Relaxed structures: CaZnSi2N4

In CaZnSi2N4, every Zn atom was replaced by Be, Mg or Cd. Each began in the structure of CaZnSi2N4, and the atoms and the lattice relaxed within its symmetry.

CaZnSi2N4 (I-4), relaxed in r2SCAN+D4:
{"group": "I-4", "cell": {"a": 4.841, "c": 7.588}, "sites": [["Ca", "2a", 0, 0, 0], ["N", "8g", 0.1688, 0.2341, 0.3646], ["Si", "2b", 0, 0, 0.5], ["Si", "2c", 0, 0.5, 0.25], ["Zn", "2d", 0, 0.5, 0.75]]}

CaBeSi2N4 (I-4), relaxed in PBEsol:
{"group": "I-4", "cell": {"a": 4.675, "c": 7.51}, "sites": [["Be", "2d", 0, 0.5, 0.75], ["Ca", "2a", 0, 0, 0], ["N", "8g", 0.1933, 0.2165, 0.3545], ["Si", "2b", 0, 0, 0.5], ["Si", "2c", 0, 0.5, 0.25]]}

CaBeSi2N4 (I-4), relaxed in r2SCAN+D4:
{"group": "I-4", "cell": {"a": 4.66, "c": 7.544}, "sites": [["Be", "2d", 0, 0.5, 0.75], ["Ca", "2a", 0, 0, 0], ["N", "8g", 0.1912, 0.2172, 0.3553], ["Si", "2b", 0, 0, 0.5], ["Si", "2c", 0, 0.5, 0.25]]}

CaMgSi2N4 (I-4), relaxed in PBEsol:
{"group": "I-4", "cell": {"a": 4.988, "c": 7.224}, "sites": [["Ca", "2a", 0, 0, 0], ["Mg", "2d", 0, 0.5, 0.75], ["N", "8g", 0.168, 0.2364, 0.3646], ["Si", "2b", 0, 0, 0.5], ["Si", "2c", 0, 0.5, 0.25]]}

CaMgSi2N4 (I-4), relaxed in r2SCAN+D4:
{"group": "I-4", "cell": {"a": 4.966, "c": 7.249}, "sites": [["Ca", "2a", 0, 0, 0], ["Mg", "2d", 0, 0.5, 0.75], ["N", "8g", 0.1665, 0.2359, 0.3645], ["Si", "2b", 0, 0, 0.5], ["Si", "2c", 0, 0.5, 0.25]]}

CaCdSi2N4 (I-4), relaxed in PBEsol:
{"group": "I-4", "cell": {"a": 4.985, "c": 7.657}, "sites": [["Ca", "2a", 0, 0, 0], ["Cd", "2d", 0, 0.5, 0.75], ["N", "8g", 0.1547, 0.2452, 0.3718], ["Si", "2b", 0, 0, 0.5], ["Si", "2c", 0, 0.5, 0.25]]}

CaCdSi2N4 (I-4), relaxed in r2SCAN+D4:
{"group": "I-4", "cell": {"a": 5.0, "c": 7.577}, "sites": [["Ca", "2a", 0, 0, 0], ["Cd", "2d", 0, 0.5, 0.75], ["N", "8g", 0.1519, 0.2453, 0.3718], ["Si", "2b", 0, 0, 0.5], ["Si", "2c", 0, 0.5, 0.25]]}

CaCdSi2N4 (I-4), held on the lattice of CaZnSi2N4, relaxed in r2SCAN:
{"group": "I-4", "cell": {"a": 4.848, "c": 7.635}, "sites": [["Ca", "2a", 0, 0, 0], ["Cd", "2d", 0, 0.5, 0.75], ["N", "8g", 0.1553, 0.2453, 0.3719], ["Si", "2b", 0, 0, 0.5], ["Si", "2c", 0, 0.5, 0.25]]}

CaCdSi2N4 (I-4), held on the lattice of CaZnSi2N4, relaxed in PBEsol:
{"group": "I-4", "cell": {"a": 4.838, "c": 7.635}, "sites": [["Ca", "2a", 0, 0, 0], ["Cd", "2d", 0, 0.5, 0.75], ["N", "8g", 0.1588, 0.2451, 0.3717], ["Si", "2b", 0, 0, 0.5], ["Si", "2c", 0, 0.5, 0.25]]}

CaCdSi2N4 (I-4), held on the lattice of CaZnSi2N4, relaxed in r2SCAN+D4:
{"group": "I-4", "cell": {"a": 4.841, "c": 7.588}, "sites": [["Ca", "2a", 0, 0, 0], ["Cd", "2d", 0, 0.5, 0.75], ["N", "8g", 0.156, 0.2453, 0.3718], ["Si", "2b", 0, 0, 0.5], ["Si", "2c", 0, 0.5, 0.25]]}
